Trigonal SrSnSb from first principles

SrSnSb was derived from SrSiAs (R3; itself made from BaSi2 by substitution) by replacing As by Sb, then replacing Si by Sn.

Method
Structure relaxed by PBEsol in our DFT code. Relaxed separately: the machine-learned potential PET-OMAD-S.

Computing times, on virtual CPUs of a shared Intel Xeon (Granite Rapids) server
Method | k-points | One run
PBEsol (our DFT code) | 5×5×5 | 72 s on 1 CPU
TPSS (VASP) | 5×5×5 | not given
HSE06 (our DFT code) | 3×3×3 | 7.7 min on 2 CPUs
PET-OMAD-S | n/a | under 1 s on 1 CPU
One run is the wall time to compute the 12-atom cell from scratch, at fixed geometry with those k-points, plus any analysis of its bands, orbitals and charges, which differs between methods.

A machine-learned potential finds that this structure, once disturbed, distorts and gains at least 72 meV per atom. The density of states is a broadened average over interpolated bands, and can be 20% or more from the value at the Fermi level itself.

Properties
Property | PBEsol | PET-OMAD-S
Formation energy (eV/atom) | −0.464 | −0.477
Volume per atom (Å³) | 34.46 | 34.50
Density of states within 0.4 eV of E_F (states/eV per atom) | 0.43 | n/a

It has no band gap in PBEsol, and the states at the Fermi level are mainly Sb p and Sn p.

Stability
At 0 K, PET-OMAD-S finds it unstable, with imaginary vibration at the zone centre (down to 33i cm⁻¹).

Structure
The crystal is trigonal (R3). Its primitive cell in extended XYZ format, in Å:
12
Lattice="5.4421 3.142 4.0306 -5.4421 3.142 4.0306 0 -6.2839 4.0306" pbc="T T T"
Sn 0 0 5.316
Sn 0.053 -2.803 4.769
Sn 2.401 1.448 4.769
Sn -2.455 1.356 4.769
Sb 0 0 10.174
Sb -2.058 3.938 6.204
Sb 4.439 -0.187 6.204
Sb -2.381 -3.751 6.204
Sr 1.854 -1.794 7.459
Sr -2.481 -0.709 7.459
Sr 0.627 2.503 7.459
Sr 0 0 1.765